Tetragonal Ga2SeS4 from first principles

This crystal was built from Ga2Se5 (I4/m) by replacing 80% of the Se by S in an ordered pattern.

How was it computed?
Structure relaxed by HSE06 in the program VASP. Also run on that structure: SCAN (GPAW). Relaxed separately: r2SCAN (VASP) and the machine-learned potential PET-MAD-S 1.6.

Computing times, on virtual CPUs of a shared AMD EPYC server
Method | k-points | One run
HSE06 (VASP) | 3×3×3 | not given
r2SCAN (VASP) | 5×5×5 | not given
SCAN (GPAW) | 5×5×5 | 2.1 min on 2 CPUs
HLE17 (VASP) | 5×5×5 | not given
LC-ωPBE (VASP) | 3×3×3 | not given
PET-MAD-S 1.6 | n/a | under 1 s on 1 CPU
One run is the wall time to compute the 7-atom cell from scratch, at fixed geometry with those k-points, plus any analysis of its bands, orbitals and charges, which differs between methods. Semilocal runs correct the energies, forces and stresses of HSE06 (VASP) for a coarse k-mesh, and a single run's time leaves them out.

The formation energy's elemental references include the S8 molecule. The HSE06 k-mesh is coarse, which can put its gap about 0.05 eV off.

Where are the atoms?
The crystal is tetragonal, I4/m (No. 87), with a = 7.131 Å, c = 6.192 Å. Its sites are Ga 4d (0, 1/2, 1/4); Se 2a (0, 0, 0); S 8h (0.153, 0.317, 0). Ga has 4 S at 2.30 Å; Se has 4 S at 2.51 Å.

What does the calculation predict?
Band gap (eV): HSE06 gives 3.07, r2SCAN gives 2.43, SCAN gives 2.49
Formation energy (eV/atom): HSE06 gives −0.452, r2SCAN gives −0.513, PET-MAD-S 1.6 gives −0.534
Volume per atom (Å³): HSE06 gives 22.49, r2SCAN gives 22.18, PET-MAD-S 1.6 gives 22.29
Bulk modulus (GPa): PET-MAD-S 1.6 gives 27

LC-ωPBE typically makes a semiconductor's gap 4.5 eV too wide. The hybrid LC-ωPBE in the program VASP disagrees on the band gap, giving 7.69 eV.

What is known of its stability?
At 0 K, PET-MAD-S 1.6 finds it unstable, with imaginary vibration in a supercell of 56 atoms (down to 39i cm⁻¹).